Relaxed structures: BaZrO3

In BaZrO3, a fraction x of the Zr atoms was replaced by Ti. Every composition used one cell of 10 atoms with 2 of these sites, and the atoms and the lattice relaxed.

BaZrO3 (Pm-3m), relaxed in LDA (GPAW):
{"group": "Pm-3m", "cell": {"a": 4.14}, "sites": [["Ba", "1b", 0.5, 0.5, 0.5], ["O", "3d", 0, 0, 0.5], ["Zr", "1a", 0, 0, 0]]}

Ba2ZrTiO6 (Fm-3m), relaxed in LDA (GPAW):
{"group": "Fm-3m", "cell": {"a": 8.079}, "sites": [["Ba", "8c", 0.25, 0.25, 0.25], ["O", "24e", 0, 0, 0.2433], ["Ti", "4a", 0, 0, 0], ["Zr", "4b", 0, 0, 0.5]]}
